Relaxed structures from a DFT study of interstitial Zn in Si3N4 (P63/m)

They can include metastable forms, forms that only their symmetry keeps from distorting, and reference structures, such as a clean host or a free molecule. Many lattices were held, and may come from another functional.

A supercell with the defect (48 N, 36 Si and 1 Zn atoms, charge +2), relaxed in r2SCAN:
85
Lattice="3.8027 -6.5864 5.8111 -7.6053 0 5.8111 -3.8027 -6.5864 -5.8111" pbc="T T T"
N -2.774 -8.785 -2.173
N -6.22 -6.378 -2.173
N -2.412 -4.597 -2.173
N -0.929 -11.184 -0.728
Si -3.606 -9.238 -0.722
N -5.181 -8.541 -0.725
N -9.22 -6.776 -0.728
N -1.421 -6.804 -0.725
Si -6.196 -5.432 -0.723
Si -1.605 -5.091 -0.723
N -4.805 -4.416 -0.725
N -1.258 -1.801 -0.728
N -7.611 -8.772 0.711
N -2.774 -8.782 0.723
N -0.005 -8.793 0.71
Si -6.013 -8.1 0.728
Si -1.386 -7.745 0.728
N -6.218 -6.38 0.723
N -2.415 -4.598 0.723
Si -4.007 -3.916 0.727
N -3.79 -2.196 0.71
Si -0.198 -10.493 0.756
Si -8.987 -7.755 0.756
Si -2.222 -1.513 0.756
Si -2.429 -12.007 2.194
Si -5.389 -11.652 2.158
N -3.806 -10.974 2.177
N -1.01 -11.01 2.186
Si -3.594 -9.257 2.176
N -5.184 -8.565 2.174
N -9.029 -6.793 2.186
N -1.399 -6.794 2.174
Si -6.219 -5.432 2.176
Si 1.378 -5.429 2.158
Si -9.183 -5.066 2.194
Si -1.594 -5.072 2.176
N -7.6 -4.39 2.177
N -4.824 -4.402 2.174
N -0.001 -4.397 2.177
Si -7.395 -2.68 2.158
Si 0.205 -2.688 2.195
N -1.368 -1.958 2.186
N -6.235 -11.22 3.626
Si -7.808 -10.488 3.598
Si -0.203 -10.503 3.639
N -7.612 -8.789 3.642
N -2.776 -8.759 3.624
N 0.01 -8.785 3.642
Si -6.01 -8.109 3.626
Si 1.579 -8.106 3.598
Si -8.993 -7.746 3.64
Si -1.38 -7.738 3.626
N -6.196 -6.39 3.623
N 1.427 -6.377 3.626
N -2.434 -4.612 3.623
Si -4.017 -3.914 3.626
N -6.599 -2.164 3.627
N -3.805 -2.187 3.642
Si -2.211 -1.512 3.64
Si -5.178 -1.167 3.598
Si -5.351 -11.577 5.083
N -3.771 -10.971 5.082
Si -3.577 -9.245 5.075
N -5.18 -8.583 5.076
N -1.385 -6.782 5.076
Si -6.217 -5.453 5.075
Si 1.294 -5.433 5.083
Si -1.613 -5.062 5.075
N -7.614 -4.422 5.082
N -4.841 -4.396 5.076
N -0.021 -4.368 5.081
Si -7.35 -2.751 5.083
N -6.225 -11.211 6.541
N -2.777 -8.755 6.53
Si -6.012 -8.112 6.521
Si -1.376 -7.738 6.522
N -6.192 -6.391 6.53
N 1.414 -6.373 6.54
N -2.438 -4.615 6.53
Si -4.018 -3.91 6.521
N -6.595 -2.177 6.541
N -5.177 -8.559 7.98
N -1.408 -6.791 7.98
N -4.823 -4.411 7.98
Zn -3.803 -6.588 10.861

A supercell with the defect (120 N, 90 Si and 1 Zn atoms, charge +2), relaxed in r2SCAN:
211
Lattice="0 -13.1728 0 -11.408 -6.5864 0 0 0 -14.5277" pbc="T T T"
N -10.033 -17.801 -13.799
N -6.581 -15.34 -13.801
Si -9.813 -14.698 -13.8
Si -5.181 -14.323 -13.8
N -9.994 -12.976 -13.801
N -2.383 -12.962 -13.799
N -6.241 -11.202 -13.801
Si -7.822 -10.498 -13.8
Si -0.201 -10.489 -13.767
N -10.399 -8.756 -13.799
N -7.609 -8.771 -13.822
N -2.775 -8.786 -13.805
N -0.007 -8.791 -13.822
Si -6.012 -8.097 -13.798
Si -8.983 -7.754 -13.767
Si -1.39 -7.745 -13.798
N -6.221 -6.376 -13.805
N -2.412 -4.597 -13.805
Si -4.006 -3.918 -13.798
N -3.791 -2.197 -13.822
Si -2.223 -1.517 -13.767
N -7.603 -17.558 -12.357
N -8.986 -15.153 -12.352
N -5.2 -13.379 -12.352
N -11.404 -10.982 -12.357
N -8.63 -10.987 -12.352
N -3.808 -10.978 -12.357
N -5.178 -8.551 -12.354
N -1.414 -6.795 -12.353
N -4.816 -4.413 -12.353
Si -9.185 -18.236 -12.327
Si -7.394 -15.84 -12.344
Si -10.021 -12.022 -12.344
Si -2.431 -12.01 -12.327
Si -5.401 -11.656 -12.344
N -1.015 -11.008 -12.345
Si -11.2 -9.273 -12.327
Si -3.597 -9.262 -12.344
N -9.025 -6.79 -12.345
Si -6.222 -5.427 -12.344
Si -1.589 -5.071 -12.344
N -1.367 -1.961 -12.345
N -10.034 -17.789 -10.893
N -6.588 -15.344 -10.897
Si -9.817 -14.693 -10.892
Si -5.183 -14.328 -10.892
N -9.994 -12.968 -10.897
N -2.393 -12.968 -10.893
N -6.234 -11.206 -10.897
Si -7.816 -10.498 -10.892
Si -0.209 -10.496 -10.882
N -10.389 -8.762 -10.893
N -7.605 -8.78 -10.907
N -2.785 -8.767 -10.899
N -0.002 -8.782 -10.907
Si -6.013 -8.101 -10.893
Si -8.985 -7.744 -10.882
Si -1.385 -7.743 -10.893
N -6.199 -6.378 -10.899
N -2.423 -4.615 -10.899
Si -4.009 -3.915 -10.893
N -3.801 -2.197 -10.907
Si -2.213 -1.519 -10.882
Si -9.194 -18.238 -9.436
Si -7.396 -15.845 -9.441
N -8.982 -15.145 -9.444
N -5.209 -13.379 -9.444
Si -10.024 -12.018 -9.441
Si -2.424 -12.016 -9.436
Si -5.396 -11.656 -9.441
N -8.625 -10.994 -9.444
N -3.805 -10.978 -9.447
N -1.02 -10.998 -9.441
Si -11.197 -9.264 -9.436
Si -3.595 -9.261 -9.441
N -5.178 -8.554 -9.445
N -9.014 -6.79 -9.441
N -1.411 -6.794 -9.445
Si -6.223 -5.429 -9.441
Si -1.59 -5.069 -9.441
N -7.604 -4.389 -9.447
N -4.819 -4.411 -9.445
N 0.001 -4.393 -9.447
N -1.373 -1.971 -9.441
N -10.034 -17.788 -7.99
N -6.588 -15.347 -7.99
Si -9.817 -14.692 -7.99
Si -5.184 -14.329 -7.99
N -9.997 -12.967 -7.99
N -2.394 -12.969 -7.99
N -6.232 -11.205 -7.99
Si -7.815 -10.498 -7.99
Si -0.21 -10.496 -7.99
N -10.387 -8.762 -7.99
N -7.604 -8.781 -7.99
N -2.785 -8.763 -7.99
N -0.001 -8.781 -7.99
Si -6.013 -8.103 -7.99
Si -8.985 -7.742 -7.99
Si -1.384 -7.743 -7.99
N -6.196 -6.379 -7.99
N -2.426 -4.617 -7.99
Si -4.011 -3.913 -7.99
N -3.802 -2.197 -7.99
Si -2.213 -1.52 -7.99
Si -9.194 -18.238 -6.544
Si -7.396 -15.845 -6.54
N -8.982 -15.145 -6.537
N -5.209 -13.379 -6.537
Si -10.024 -12.018 -6.539
Si -2.424 -12.016 -6.544
Si -5.396 -11.656 -6.539
N -11.407 -10.979 -6.533
N -8.625 -10.994 -6.537
N -3.805 -10.978 -6.534
N -1.02 -10.998 -6.539
Si -11.197 -9.264 -6.544
Si -3.595 -9.261 -6.54
N -5.178 -8.554 -6.536
N -9.014 -6.79 -6.539
N -1.411 -6.794 -6.536
Si -6.223 -5.429 -6.539
Si -1.59 -5.069 -6.539
N -7.604 -4.389 -6.533
N -4.819 -4.412 -6.536
N -1.373 -1.971 -6.539
N -10.034 -17.789 -5.088
N -6.588 -15.344 -5.083
Si -9.817 -14.693 -5.088
Si -5.183 -14.328 -5.088
N -9.994 -12.968 -5.083
N -2.393 -12.968 -5.088
N -6.234 -11.206 -5.083
Si -7.816 -10.498 -5.088
Si -0.209 -10.496 -5.099
N -10.389 -8.761 -5.088
N -7.604 -8.78 -5.074
N -2.785 -8.767 -5.082
N -0.002 -8.782 -5.074
Si -6.013 -8.101 -5.088
Si -8.985 -7.744 -5.099
Si -1.385 -7.743 -5.088
N -6.2 -6.378 -5.082
N -2.423 -4.615 -5.082
Si -4.01 -3.915 -5.088
N -3.801 -2.197 -5.074
Si -2.214 -1.519 -5.099
Si -9.185 -18.236 -3.654
Si -2.43 -12.01 -3.654
Si -11.2 -9.273 -3.654
N -7.603 -17.559 -3.622
Si -7.394 -15.84 -3.636
N -8.987 -15.153 -3.629
N -5.2 -13.379 -3.629
Si -10.021 -12.022 -3.636
Si -5.401 -11.656 -3.636
N -11.404 -10.982 -3.622
N -8.63 -10.986 -3.629
N -3.808 -10.978 -3.623
N -1.015 -11.007 -3.636
Si -3.597 -9.262 -3.636
N -5.178 -8.551 -3.627
N -9.025 -6.79 -3.636
N -1.414 -6.795 -3.627
Si -6.222 -5.427 -3.636
Si -1.589 -5.071 -3.636
N -4.816 -4.414 -3.627
N -1.368 -1.962 -3.636
N -10.035 -17.803 -2.181
N -6.581 -15.34 -2.18
Si -9.813 -14.697 -2.181
Si -5.181 -14.323 -2.181
N -9.994 -12.976 -2.179
N -2.381 -12.962 -2.181
N -6.24 -11.202 -2.179
Si -7.822 -10.499 -2.181
Si -0.202 -10.488 -2.213
N -10.4 -8.754 -2.181
N -7.609 -8.772 -2.159
N -2.775 -8.786 -2.175
N -0.007 -8.79 -2.159
Si -6.011 -8.097 -2.183
Si -8.982 -7.754 -2.213
Si -1.39 -7.744 -2.183
N -6.221 -6.377 -2.175
N -2.412 -4.597 -2.175
Si -4.006 -3.918 -2.183
N -3.792 -2.197 -2.159
Si -2.224 -1.517 -2.213
Si -9.154 -18.161 -0.726
Si -7.38 -15.828 -0.726
N -8.984 -15.168 -0.727
N -5.188 -13.37 -0.726
Si -10.018 -12.041 -0.726
Si -2.511 -12.02 -0.726
Si -5.419 -11.65 -0.726
N -0.931 -11.183 -0.727
N -8.643 -10.981 -0.726
N -3.825 -10.955 -0.726
Si -11.151 -9.338 -0.726
Si -3.606 -9.236 -0.726
N -5.181 -8.537 -0.726
N -9.22 -6.775 -0.727
N -1.425 -6.805 -0.726
Si -6.195 -5.431 -0.726
Si -1.606 -5.092 -0.726
N -7.574 -4.383 -0.726
N -4.802 -4.418 -0.726
N -0.008 -4.422 -0.726
N -1.257 -1.801 -0.727
Zn 0 -0.001 -0.739

A supercell with the defect (48 N, 36 Si and 1 Zn atoms, charge +2), relaxed in HSE06:
85
Lattice="3.7991 -6.5802 5.8041 -7.5982 0 5.8041 -3.7991 -6.5802 -5.8041" pbc="T T T"
N -2.77 -8.777 -2.167
N -6.215 -6.373 -2.167
N -2.411 -4.591 -2.167
N -0.929 -11.176 -0.725
Si -3.601 -9.228 -0.718
N -5.175 -8.533 -0.72
N -9.215 -6.768 -0.725
N -1.42 -6.796 -0.72
Si -6.191 -5.428 -0.718
Si -1.604 -5.085 -0.718
N -4.802 -4.412 -0.721
N -1.254 -1.797 -0.725
N -7.605 -8.762 0.712
N -2.77 -8.773 0.726
N -0.006 -8.785 0.712
Si -6.008 -8.094 0.73
Si -1.384 -7.737 0.73
N -6.212 -6.375 0.726
N -2.414 -4.593 0.726
Si -4.005 -3.911 0.73
N -3.786 -2.193 0.712
Si -0.2 -10.484 0.758
Si -8.979 -7.745 0.758
Si -2.218 -1.512 0.758
Si -2.429 -11.997 2.195
Si -5.385 -11.639 2.159
N -3.803 -10.963 2.178
N -1.011 -11 2.186
Si -3.589 -9.248 2.177
N -5.179 -8.558 2.175
N -9.02 -6.785 2.186
N -1.397 -6.786 2.175
Si -6.214 -5.428 2.177
Si 1.375 -5.425 2.159
Si -9.175 -5.059 2.195
Si -1.593 -5.065 2.177
N -7.592 -4.385 2.178
N -4.821 -4.397 2.175
N -0.001 -4.393 2.178
Si -7.387 -2.677 2.159
Si 0.207 -2.686 2.195
N -1.365 -1.956 2.186
N -6.233 -11.212 3.626
Si -7.804 -10.477 3.597
Si -0.205 -10.492 3.638
N -7.604 -8.78 3.641
N 0.009 -8.776 3.641
N -2.773 -8.749 3.623
Si -6.004 -8.103 3.625
Si 1.578 -8.101 3.597
Si -8.984 -7.737 3.638
Si -1.377 -7.729 3.625
N -6.19 -6.384 3.623
N 1.429 -6.372 3.626
N -2.434 -4.607 3.623
Si -4.015 -3.909 3.625
N -6.593 -2.157 3.626
N -3.801 -2.184 3.641
Si -2.208 -1.512 3.638
Si -5.171 -1.164 3.597
Si -5.347 -11.563 5.081
N -3.768 -10.961 5.079
Si -3.571 -9.237 5.073
N -5.175 -8.577 5.073
N -1.382 -6.774 5.073
Si -6.214 -5.449 5.073
Si 1.291 -5.429 5.081
Si -1.612 -5.055 5.073
N -7.608 -4.417 5.079
N -4.84 -4.391 5.073
N -0.021 -4.363 5.079
Si -7.34 -2.748 5.081
N -6.22 -11.198 6.536
N -2.773 -8.745 6.526
Si -6.007 -8.107 6.517
Si -1.372 -7.729 6.517
N -6.186 -6.387 6.525
N 1.411 -6.368 6.536
N -2.438 -4.609 6.525
Si -4.017 -3.904 6.517
N -6.587 -2.175 6.537
N -5.171 -8.552 7.973
N -1.405 -6.783 7.973
N -4.82 -4.406 7.973
Zn -3.799 -6.58 10.822

A supercell with the defect (48 N, 36 Si and 1 Zn atoms, charge +2), relaxed in PBEsol:
85
Lattice="3.8129 -6.6042 5.8211 -7.6259 0 5.8211 -3.8129 -6.6042 -5.8211" pbc="T T T"
N -2.767 -8.811 -2.173
N -6.246 -6.407 -2.173
N -2.425 -4.595 -2.173
N -0.935 -11.231 -0.727
Si -3.603 -9.264 -0.72
N -5.188 -8.571 -0.722
N -9.259 -6.783 -0.726
N -1.423 -6.812 -0.722
Si -6.22 -5.456 -0.72
Si -1.614 -5.093 -0.72
N -4.828 -4.43 -0.723
N -1.245 -1.8 -0.726
N -7.634 -8.794 0.714
N -2.768 -8.807 0.728
N -0.006 -8.818 0.713
Si -6.027 -8.133 0.732
Si -1.382 -7.757 0.732
N -6.242 -6.408 0.728
N -2.428 -4.598 0.728
Si -4.03 -3.922 0.732
N -3.798 -2.201 0.714
Si -0.212 -10.523 0.761
Si -9.007 -7.763 0.761
Si -2.219 -1.527 0.761
Si -2.445 -12.049 2.202
Si -5.41 -11.67 2.164
N -3.817 -11.002 2.184
N -1.025 -11.043 2.194
Si -3.591 -9.284 2.184
N -5.191 -8.597 2.181
N -9.051 -6.799 2.195
N -1.399 -6.801 2.181
Si -6.244 -5.456 2.183
Si 1.373 -5.454 2.163
Si -9.212 -5.066 2.202
Si -1.603 -5.073 2.183
N -7.619 -4.401 2.184
N -4.849 -4.415 2.181
N -0.002 -4.41 2.184
Si -7.401 -2.688 2.164
Si 0.219 -2.698 2.202
N -1.362 -1.971 2.195
N -6.26 -11.241 3.633
Si -7.843 -10.517 3.607
Si -0.216 -10.528 3.649
N -2.771 -8.78 3.633
Si -6.023 -8.144 3.636
Si 1.591 -8.139 3.607
Si -9.009 -7.758 3.649
Si -1.374 -7.748 3.636
N -6.218 -6.418 3.633
N 1.427 -6.405 3.633
N -2.449 -4.614 3.633
Si -4.041 -3.92 3.636
N -6.605 -2.166 3.633
Si -2.214 -1.528 3.649
Si -5.186 -1.157 3.607
N -7.632 -8.814 3.653
N 0.011 -8.807 3.652
N -3.817 -2.191 3.653
Si -5.375 -11.593 5.095
N -3.782 -11.002 5.094
Si -3.573 -9.275 5.087
N -5.188 -8.62 5.088
N -1.38 -6.787 5.088
Si -6.245 -5.476 5.087
Si 1.289 -5.463 5.095
Si -1.62 -5.062 5.087
N -7.637 -4.432 5.093
N -4.87 -4.406 5.087
N -0.019 -4.378 5.093
Si -7.352 -2.757 5.095
N -2.771 -8.776 6.543
Si -6.025 -8.148 6.535
Si -1.37 -7.748 6.535
N -6.214 -6.421 6.543
N -2.453 -4.616 6.543
Si -4.043 -3.916 6.535
N -6.248 -11.23 6.558
N 1.411 -6.401 6.558
N -6.601 -2.182 6.558
N -5.182 -8.591 7.995
N -1.407 -6.797 7.995
N -4.849 -4.425 7.995
Zn -3.813 -6.605 10.875
